Relaxed structures: CdSe

In CdSe, a fraction x of the Se atoms was replaced by S. Every composition used one cell of 8 atoms with 4 of these sites, and the atoms and the lattice relaxed.

CdSe (Cmc21), relaxed in PBEsol (VASP):
{"group": "Cmc2_1", "cell": {"a": 4.31, "b": 7.459, "c": 7.031}, "sites": [["Cd", "4a", 0, 0.3334, 0.0001], ["Se", "4a", 0, 0.3331, 0.3758]]}

Cd4Se3S (Cm), relaxed in PBEsol (VASP):
{"group": "Cm", "cell": {"a": 15.745, "b": 4.264, "c": 7.381, "beta": 117.95}, "sites": [["Cd", "2a", 0.0001, 0, 0.3417], ["Cd", "2a", 0.0053, 0.5, 0.8304], ["Cd", "2a", 0.2444, 0, 0.9093], ["Cd", "2a", 0.2501, 0.5, 0.4185], ["S", "2a", 0.0615, 0, 0.7276], ["Se", "2a", 0.0613, 0.5, 0.2286], ["Se", "2a", 0.3103, 0.5, 0.1424], ["Se", "2a", 0.3153, 0, 0.6496]]}

Cd2SeS (Cm), relaxed in PBEsol (VASP):
{"group": "Cm", "cell": {"a": 15.562, "b": 4.219, "c": 7.304, "beta": 117.93}, "sites": [["Cd", "2a", 0.0057, 0, 0.349], ["Cd", "2a", 0.25, 0.5, 0.4227], ["Cd", "2a", 0.2501, 0, 0.9107], ["Cd", "2a", 0.4941, 0, 0.8172], ["S", "2a", 0.1906, 0, 0.5238], ["S", "2a", 0.4353, 0.5, 0.6003], ["Se", "2a", 0.1852, 0.5, 0.0188], ["Se", "2a", 0.4408, 0, 0.1092]]}

Cd2SeS (Cm), relaxed in PBE (CP2K):
{"group": "Cm", "cell": {"a": 15.884, "b": 4.305, "c": 7.455, "beta": 117.93}, "sites": [["Cd", "2a", 0.0053, 0, 0.3481], ["Cd", "2a", 0.2496, 0, 0.9099], ["Cd", "2a", 0.2505, 0.5, 0.4232], ["Cd", "2a", 0.4945, 0, 0.8183], ["S", "2a", 0.1904, 0, 0.5234], ["S", "2a", 0.4357, 0.5, 0.6009], ["Se", "2a", 0.1854, 0.5, 0.0191], ["Se", "2a", 0.4403, 0, 0.1087]]}

Cd4SeS3 (Cm), relaxed in PBEsol (VASP):
{"group": "Cm", "cell": {"a": 15.399, "b": 4.175, "c": 7.227, "beta": 117.98}, "sites": [["Cd", "2a", 0.0058, 0, 0.337], ["Cd", "2a", 0.2441, 0, 0.9029], ["Cd", "2a", 0.2505, 0.5, 0.425], ["Cd", "2a", 0.4999, 0, 0.8354], ["S", "2a", 0.0585, 0, 0.7261], ["S", "2a", 0.0642, 0.5, 0.2301], ["S", "2a", 0.3125, 0, 0.6467], ["Se", "2a", 0.3128, 0.5, 0.145]]}

Cd4SeS3 (Cm), relaxed in PBE (CP2K):
{"group": "Cm", "cell": {"a": 15.709, "b": 4.258, "c": 7.372, "beta": 117.97}, "sites": [["Cd", "2a", 0.0057, 0, 0.3373], ["Cd", "2a", 0.2446, 0, 0.9037], ["Cd", "2a", 0.2502, 0.5, 0.4245], ["Cd", "2a", 0.4997, 0, 0.8349], ["S", "2a", 0.0589, 0, 0.7265], ["S", "2a", 0.064, 0.5, 0.2299], ["S", "2a", 0.3123, 0, 0.6464], ["Se", "2a", 0.3128, 0.5, 0.1452]]}
